Relaxed structures: MgNi4P2

Films of MgNi4P2 were cut with (11-20) or (10-11) faces. Each has the bulk's composition, and bare surfaces. Indices refer to the conventional cell of the ordered crystal (R-3m). The in-plane lattice was held at the bulk's, and all atoms relaxed.

The (10-11) surface of MgNi4P2 (R-3m), 9.7 Å film, relaxed in r2SCAN:
21
Lattice="3.7657 0 0 -1.8829 7.2186 0 0 0 22.1109" pbc="T T F"
Ni 1.883 6.011 6.876
P 0 0.989 7.204
Ni 0 3.327 7.236
Ni 1.883 1.981 7.939
P 1.883 4.241 8.111
Mg 0 6.664 8.405
Ni 0 4.34 9.356
Ni 0 1.265 9.464
Ni 1.883 3.147 10.302
P 1.883 0.976 10.608
Mg 1.883 6.226 11.055
P 0 4.256 11.503
Ni 0 2.086 11.809
Ni 1.883 3.968 12.647
Ni 1.883 0.893 12.755
Mg 0 5.788 13.706
P 0 0.992 14
Ni 0 3.252 14.172
Ni 1.883 1.906 14.875
P 1.883 4.244 14.907
Ni 1.883 6.441 15.235

The (10-11) surface of MgNi4P2 (R-3m), 9.7 Å film, relaxed in PBEsol:
21
Lattice="3.7613 0 0 -1.8807 7.1715 0 0 0 22.1109" pbc="T T F"
Ni 1.881 6.013 6.888
P 0 1.044 7.191
Ni 0 3.382 7.248
Ni 1.881 2.019 7.924
P 1.881 4.261 8.142
Mg 0 6.662 8.403
Ni 0 1.341 9.445
Ni 0 4.367 9.387
Ni 1.881 3.159 10.301
P 1.881 0.993 10.584
Mg 1.881 6.185 11.055
P 0 4.205 11.526
Ni 0 2.04 11.81
Ni 1.881 0.832 12.724
Ni 1.881 3.857 12.666
Mg 0 5.708 13.708
P 0 0.938 13.968
Ni 0 3.179 14.187
Ni 1.881 1.816 14.863
P 1.881 4.155 14.92
Ni 1.881 6.357 15.223
